Computed properties of CrMoRu (Imma)

CrMoRu was modelled from Cr2Ru (Fd-3m) by replacing 50% of the Cr by Mo in an ordered pattern.

Structure relaxed by r2SCAN in our DFT code. Relaxed separately: the hybrid HSE06 (our DFT code), PBEsol (our DFT code) and the machine-learned potential MACE-MPA-0.

Computing times, on virtual CPUs of a shared AMD EPYC server
Method | k-points | One run
r2SCAN (our DFT code) | 9×9×9 | 64 s on 1 CPU
r2SCAN (VASP) | 9×9×9 | not given
PBEsol (our DFT code) | 9×9×9 | 42 s on 1 CPU
revTPSS (VASP) | 9×9×9 | not given
HSE06 (our DFT code) | 7×7×7 | 1.7 min on 4 CPUs
HSE12s (our DFT code) | 7×7×7 | 68 s on 4 CPUs
MACE-MPA-0 | n/a | under 1 s on 1 CPU
One run is the wall time to compute the 6-atom cell from scratch, at fixed geometry with those k-points, plus any analysis of its bands, orbitals and charges, which differs between methods.

The properties listed below are for a state with no moment on Cr. HSE06 tends to make a metal's bands too wide and its moments too large, so a GGA is often nearer to measurement. The density of states is a broadened average over interpolated bands, and can be 20% or more from the value at the Fermi level itself.

Property | r2SCAN | HSE06 | PBEsol | MACE-MPA-0
Formation energy (eV/atom) | 0.313 | 0.573 | 0.224 | 0.242
Volume per atom (Å³) | 13.77 | 13.55 | 13.56 | 13.83
Bulk modulus (GPa) | n/a | 285 | 274 | 314
Density of states within 0.4 eV of E_F (states/eV per atom) | 0.74 | 0.56 | 0.79 | n/a
Shear modulus (GPa) | n/a | 121 | 118 | 97
Debye temperature from elasticity (K) | n/a | 482 | 476 | 436

It has no band gap in r2SCAN, and the states at the Fermi level are mainly Cr d and Ru d. It has none in HSE06 or HSE12s either.

At 0 K, r2SCAN finds no imaginary vibration at the zone centre. In r2SCAN it is unstable against its elements.

The crystal is orthorhombic (Imma). Its primitive cell in extended XYZ format, in Å:
6
Lattice="0.0739 3.4279 3.4726 3.5465 0 3.5465 3.4726 3.4279 0.0739" pbc="T T T"
Mo 4.433 4.285 4.433
Mo 2.66 4.285 2.66
Cr 4.396 2.571 2.697
Cr 2.697 2.571 4.396
Ru 3.546 0.043 3.546
Ru 1.773 1.671 1.773